Ni7Ga2Ge2 (P-6m2)

The starting structure is Materials Project mp-1224913.

VASP relaxed the atoms and the lattice in PBE, with PBE PAW potentials (Ni_pv, Ga_d, Ge_d), a 520 eV cutoff, Gaussian smearing of 0.1 eV and 8×8×3 k-points along the computed cell's own vectors. The spins are collinear and spin–orbit coupling is left out, so no moment has an orbital part. An atom's moment is the part within a sphere round it, so the atoms' moments needn't add up to the cell's.

Computing times, on virtual CPUs of a shared Intel Xeon server
Method | k-points | Work | Runs | Total CPU time
PBE (VASP) | 8×8×3 | 1 cell of 11 atoms, relaxed | 6 | 6.1 h
A total includes any relaxation, mostly from another method's geometry, and further runs for band edges, spin states, other properties or references, whose cells and meshes can differ.

A machine-learned potential finds that the relaxed structure, once disturbed, distorts and gains about 8 meV per atom or more. The PBE formation energy is against the pure elements, each relaxed by the same method, and has no fitted corrections. In a test on known compounds, such values lay typically 0.05 eV per atom from measured enthalpies, and over 0.18 in one case of ten. It doesn't show whether the crystal is stable against other compounds.

Net spin moment of the 11-atom cell: PBE gives 0.00 μB
Formation energy: PBE gives −0.290 eV/atom
Volume: PBE gives 12.47 Å³ per atom

In PBE the state given has no atom with a moment of 0.1 μB or more, and no gap or one of under 0.1 eV. Its spins started with sizes of 1.5 μB on Ni. The crystal was first relaxed from a start with parallel spins, and two other patterns of signs were then tried at that geometry. Both ended with much the same moments as the first. An order that wasn't tried may lie lower. The relaxation kept the symmetry of the atoms and their starting spins. Any distortions of under 0.02 Å were then averaged out.

The crystal is hexagonal, P-6m2 (No. 187), with a = 3.988 Å, c = 9.961 Å. These and the sites are of the conventional cell, and the computed one has 11 atoms.

Element | Site | Position | Spin moment in PBE (μB)
Ni | 2g | 0, 0, 0.1257 | 0.00
Ni | 2g | 0, 0, 0.3762 | 0.00
Ni | 2i | 2/3, 1/3, 0.2528 | 0.00
Ni | 1c | 1/3, 2/3, 0 | 0.00
Ga | 1e | 2/3, 1/3, 0 | 0.00
Ga | 1f | 2/3, 1/3, 1/2 | 0.00
Ge | 2h | 1/3, 2/3, 0.2598 | 0.00